Relaxed structures: Rb2KCu3Sb2

In Rb2KCu3Sb2, every Sb atom was replaced by P, As or Bi. Each began in the structure of Rb2KCu3Sb2, and the atoms and the lattice relaxed within its symmetry.

Rb2KCu3Sb2 (R-3m), relaxed in HSE06 (VASP):
{"group": "R-3m", "cell": {"a": 6.306, "c": 22.028}, "sites": [["Cu", "9d", 0, 0.5, 0.5], ["K", "3a", 0, 0, 0], ["Rb", "6c", 0, 0, 0.4133], ["Sb", "6c", 0, 0, 0.2465]]}

Rb2KCu3Sb2 (R-3m), relaxed in vdW-DF3-opt2 (Quantum ESPRESSO):
{"group": "R-3m", "cell": {"a": 6.132, "c": 21.528}, "sites": [["Cu", "9d", 0, 0.5, 0.5], ["K", "3a", 0, 0, 0], ["Rb", "6c", 0, 0, 0.4164], ["Sb", "6c", 0, 0, 0.2503]]}

Rb2KCu3P2 (R-3m), relaxed in vdW-DF3-opt2 (Quantum ESPRESSO):
{"group": "R-3m", "cell": {"a": 5.827, "c": 19.876}, "sites": [["Cu", "9d", 0, 0.5, 0.5], ["K", "3a", 0, 0, 0], ["P", "6c", 0, 0, 0.2413], ["Rb", "6c", 0, 0, 0.4089]]}

Rb2KCu3As2 (R-3m), relaxed in vdW-DF3-opt2 (Quantum ESPRESSO):
{"group": "R-3m", "cell": {"a": 5.908, "c": 20.474}, "sites": [["As", "6c", 0, 0, 0.2459], ["Cu", "9d", 0, 0.5, 0.5], ["K", "3a", 0, 0, 0], ["Rb", "6c", 0, 0, 0.4114]]}

Rb2KCu3Bi2 (R-3m), unstable to distortion according to a learned potential, relaxed in vdW-DF3-opt2 (Quantum ESPRESSO):
{"group": "R-3m", "cell": {"a": 6.195, "c": 21.891}, "sites": [["Bi", "6c", 0, 0, 0.2535], ["Cu", "9d", 0, 0.5, 0.5], ["K", "3a", 0, 0, 0], ["Rb", "6c", 0, 0, 0.4185]]}

Rb2KCu3Bi2 (R-3m), held on the lattice of Rb2KCu3Sb2, relaxed in HSE06 (VASP):
{"group": "R-3m", "cell": {"a": 6.305, "c": 22.025}, "sites": [["Bi", "6c", 0, 0, 0.2513], ["Cu", "9d", 0, 0.5, 0.5], ["K", "3a", 0, 0, 0], ["Rb", "6c", 0, 0, 0.4159]]}

Rb2KCu3Bi2 (R-3m), held on the lattice of Rb2KCu3Sb2, relaxed in PBEsol (VASP):
{"group": "R-3m", "cell": {"a": 6.131, "c": 21.652}, "sites": [["Bi", "6c", 0, 0, 0.2536], ["Cu", "9d", 0, 0.5, 0.5], ["K", "3a", 0, 0, 0], ["Rb", "6c", 0, 0, 0.4181]]}

Rb2KCu3Bi2 (R-3m), held on the lattice of Rb2KCu3Sb2, relaxed in r2SCAN (VASP):
{"group": "R-3m", "cell": {"a": 6.241, "c": 21.804}, "sites": [["Bi", "6c", 0, 0, 0.2521], ["Cu", "9d", 0, 0.5, 0.5], ["K", "3a", 0, 0, 0], ["Rb", "6c", 0, 0, 0.4177]]}

Rb2KCu3Bi2 (R-3m), held on the lattice of Rb2KCu3Sb2, relaxed in vdW-DF3-opt2 (Quantum ESPRESSO):
{"group": "R-3m", "cell": {"a": 6.131, "c": 21.528}, "sites": [["Bi", "6c", 0, 0, 0.2553], ["Cu", "9d", 0, 0.5, 0.5], ["K", "3a", 0, 0, 0], ["Rb", "6c", 0, 0, 0.4191]]}
